Magnetic moments of Tm3GdCo14B6 (P6/mmm)

The starting structure is that of Tm2Co7B3 (P6/mmm), with the Tm on one of its sites replaced by Gd.

Method
VASP relaxed the atoms and the lattice in PBE+U, with PBE PAW potentials (B, Co, Gd, Tm_3), a 520 eV cutoff, Gaussian smearing of 0.1 eV, U = 6 eV on Gd f and 6×6×2 k-points along the computed cell's own vectors. The spins are collinear and spin–orbit coupling is left out, so no moment has an orbital part. An atom's moment is the part within a sphere round it, so the atoms' moments needn't add up to the cell's. In a test, such moments on V to Ni lay typically 0.2 to 0.4 μB from measured ordered moments. In a test, a search of spin orders like the one below ended with antiparallel spins for three in four known antiferromagnets, and with parallel ones for seven in eight ferromagnets.

Computing times, on virtual CPUs of a shared Intel Xeon server
Method | k-points | Work | Runs | Total CPU time
PBE+U (VASP) | 6×6×2 | 1 cell of 24 atoms, relaxed | 5 | 9.5 h
A total includes any relaxation, mostly from another method's geometry, and further runs for band edges, spin states, other properties or references, whose cells and meshes can differ.

The 4f electrons of Tm are frozen in the core, as in Tm³⁺, so no computed moment includes theirs. By Hund's rules the free ion has 7 μB, from spin and orbit together, and a crystal's field can lower that. The PBE+U formation energy is against the pure elements, each relaxed by the same method, and has no fitted corrections. In a test on known compounds, such values lay typically 0.05 eV per atom from measured enthalpies, and over 0.18 in one case of ten. It doesn't show whether the crystal is stable against other compounds.

Structure
The crystal is hexagonal, P6/mmm (No. 191), with a = 4.999 Å, c = 12.740 Å. These and the sites are of the conventional cell, and the computed one has 24 atoms.

Element | Site | Position | Spin moment in PBE+U, without the 4f electrons of Tm (μB)
B | 2d | 1/3, 2/3, 1/2 | −0.01
B | 4h | 1/3, 2/3, 0.2692 | −0.02
Co | 2c | 1/3, 2/3, 0 | 1.64
Co | 6i | 0, 1/2, 0.1559 | 0.74
Co | 6i | 0, 1/2, 0.3847 | 0.14
Gd | 1a | 0, 0, 0 | −6.99
Tm | 1b | 0, 0, 1/2 | −0.02
Tm | 2e | 0, 0, 0.2621 | −0.15

Results
Property | Method and value
Net spin moment of the 24-atom cell, without the 4f electrons of Tm | PBE+U gives 0.58 μB
Formation energy | PBE+U gives −0.420 eV/atom
Volume | PBE+U gives 11.49 Å³ per atom

In PBE+U the state given has antiparallel spins that don't cancel, and no gap or one of under 0.1 eV. Its spins started with sizes of 2.5 μB on Co and 7 μB on Gd. The crystal was first relaxed from a start with the spin of Gd opposed to those of the 3d metals, and two other patterns of signs were then tried at that geometry. The first state is the one given. The nearest other had parallel spins, with a net moment of 14.54 μB for this cell, and lay 9 meV per atom of Co or Gd above it. So small a difference leaves the true order open. The relaxation kept the symmetry of the atoms and their starting spins. Any distortions of under 0.02 Å were then averaged out.